Relaxed structures: Pd3CuZn

One point defect at a time was put into Pd3CuZn: Zn vacancy; Pd vacancy (site 2 of 3). The perfect cell has 30 atoms. Its lattice was held, and the atoms relaxed.

A neutral Zn vacancy in Pd3CuZn (Cmcm), 30-atom cell, relaxed in r2SCAN:
29
Lattice="-4.0968 0 4.1 8.1935 0 4.1 -2.0484 8.2404 -4.1" pbc="T T T"
Pd -2.048 7.263 -3.075
Pd 0.053 4.164 -1.02
Zn -2.025 5.728 -0.996
Pd -4.097 7.276 -1.025
Pd 0.058 7.255 -1.021
Pd 2.05 0.931 1.036
Zn 0 2.517 1.025
Pd 2.043 4.157 0.979
Cu -4.092 5.724 1.022
Cu 0 5.729 1.025
Cu 4.092 5.724 1.028
Pd 2.043 7.26 0.97
Pd -2.043 4.157 1.071
Pd -2.043 7.26 1.08
Zn 2.025 5.728 3.046
Pd 0.017 0.91 3.082
Pd 4.097 0.989 3.075
Cu -2.048 2.479 3.075
Cu 2.01 2.551 3.051
Cu 6.184 2.551 3.099
Pd 4.097 4.114 3.075
Pd -0.053 4.164 3.07
Pd -0.058 7.255 3.071
Pd 6.144 0.931 5.114
Pd 2.048 0.961 5.125
Zn -0.015 2.53 5.096
Pd 2.048 4.131 5.125
Zn 4.112 2.53 5.154
Pd 4.08 0.91 7.168

A neutral Zn vacancy in Pd3CuZn (Cmcm), 30-atom cell, relaxed in PBEsol:
29
Lattice="-4.0398 0 4.0434 8.0796 0 4.0434 -2.0199 8.3094 -4.0434" pbc="T T T"
Pd -2.02 7.341 -3.033
Pd 0.054 4.207 -1.006
Zn -2.003 5.776 -0.987
Pd 0.057 7.327 -1.008
Pd -4.04 7.355 -1.011
Pd 2.021 0.924 1.021
Zn 0 2.54 1.011
Pd 2.014 4.199 0.965
Cu -4.038 5.774 1.004
Cu 0 5.782 1.011
Cu 4.038 5.774 1.018
Pd 2.016 7.332 0.958
Pd -2.014 4.199 1.057
Pd -2.016 7.332 1.064
Pd 0.015 0.902 3.039
Pd 4.04 0.981 3.033
Cu -2.02 2.505 3.033
Cu 1.978 2.568 3.007
Pd 4.04 4.139 3.033
Pd -0.054 4.207 3.028
Zn 2.003 5.776 3.009
Pd -0.057 7.327 3.03
Cu 6.102 2.568 3.058
Pd 6.058 0.924 5.044
Zn -0.016 2.548 5.023
Pd 2.02 0.95 5.054
Zn 4.056 2.548 5.086
Pd 2.02 4.161 5.054
Pd 4.025 0.902 7.069

A neutral Pd vacancy (site 2 of 3) in Pd3CuZn (Cmcm), 30-atom cell, relaxed in r2SCAN:
29
Lattice="-4.0968 0 4.1 8.1935 0 4.1 -2.0484 8.2404 -4.1" pbc="T T T"
Pd -2.043 7.261 -3.052
Zn -1.935 5.674 -1.023
Zn 1.935 5.674 -1.027
Pd -4.065 7.239 -1.006
Pd 0 7.371 -1.025
Zn -0.002 2.559 0.922
Cu -0.003 5.688 0.928
Pd 2.038 0.977 1.002
Pd -2.048 4.124 1.025
Pd 2.049 4.119 1.032
Cu 4.097 5.706 1.025
Pd -2.048 7.275 1.025
Pd 2.043 7.261 1.002
Cu -4.094 5.688 1.122
Pd -0.042 4.118 3.032
Pd -0.035 1.003 3.055
Pd 4.132 1.003 3.095
Cu 2.048 2.515 3.075
Cu -2.156 2.564 3.066
Cu 6.252 2.564 3.084
Pd 4.139 4.118 3.118
Zn 2.048 5.725 3.075
Pd -0.031 7.239 3.056
Pd 2.059 0.977 5.148
Pd 6.145 0.962 5.125
Zn 0 2.527 5.125
Pd 2.048 4.119 5.118
Zn 4.099 2.559 5.228
Pd 4.097 0.879 7.175

A neutral Pd vacancy (site 2 of 3) in Pd3CuZn (Cmcm), 30-atom cell, relaxed in PBEsol:
29
Lattice="-4.0398 0 4.0434 8.0796 0 4.0434 -2.0199 8.3094 -4.0434" pbc="T T T"
Pd -2.015 7.337 -3.01
Zn -1.905 5.721 -1.008
Zn 1.905 5.721 -1.014
Pd -4.008 7.317 -0.994
Pd 0 7.445 -1.011
Zn -0.002 2.581 0.904
Cu -0.004 5.74 0.92
Pd 2.009 0.97 0.989
Pd -2.02 4.159 1.011
Pd 2.022 4.155 1.019
Cu 4.04 5.757 1.011
Pd 2.015 7.337 0.988
Pd -2.02 7.356 1.011
Cu -4.036 5.74 1.102
Pd -0.033 0.995 3.011
Cu 2.02 2.535 3.033
Cu -2.123 2.58 3.023
Cu 6.163 2.58 3.042
Pd -0.041 4.15 2.991
Zn 2.02 5.775 3.033
Pd -0.031 7.317 3.015
Pd 4.072 0.995 3.054
Pd 4.081 4.15 3.074
Pd 2.017 4.155 5.046
Pd 2.031 0.97 5.076
Pd 6.06 0.952 5.054
Zn 0 2.546 5.054
Zn 4.042 2.581 5.161
Pd 4.04 0.871 7.076
